Relaxed structures: KAgH2O2

In KAgH2O2, every Ag atom was replaced by Cu, In or Au. Each began in the structure of KAgH2O2, and the atoms and the lattice relaxed within its symmetry.

KAgH2O2 (Pm), unstable to distortion according to a learned potential, relaxed in PBEsol (Quantum ESPRESSO):
{"group": "Pm", "cell": {"a": 3.06, "b": 4.101, "c": 6.417, "beta": 103.21}, "sites": [["Ag", "1b", 0.9144, 0.5, 0.3358], ["H", "1a", 0.3527, 0, 0.2724], ["H", "1b", 0.5043, 0.5, 0.637], ["K", "1a", 0.3703, 0, 0.8525], ["O", "1a", 0.0226, 0, 0.2146], ["O", "1b", 0.8356, 0.5, 0.6876]]}

KAuH2O2 (Pm), held on the lattice of KAgH2O2, relaxed in PBEsol (Quantum ESPRESSO):
{"group": "Pm", "cell": {"a": 3.059, "b": 4.102, "c": 6.418, "beta": 103.17}, "sites": [["Au", "1b", 0.9341, 0.5, 0.2893], ["H", "1a", 0.3614, 0, 0.3093], ["H", "1b", 0.4986, 0.5, 0.6215], ["K", "1a", 0.3497, 0, 0.8434], ["O", "1a", 0.0331, 0, 0.2451], ["O", "1b", 0.8232, 0.5, 0.6913]]}
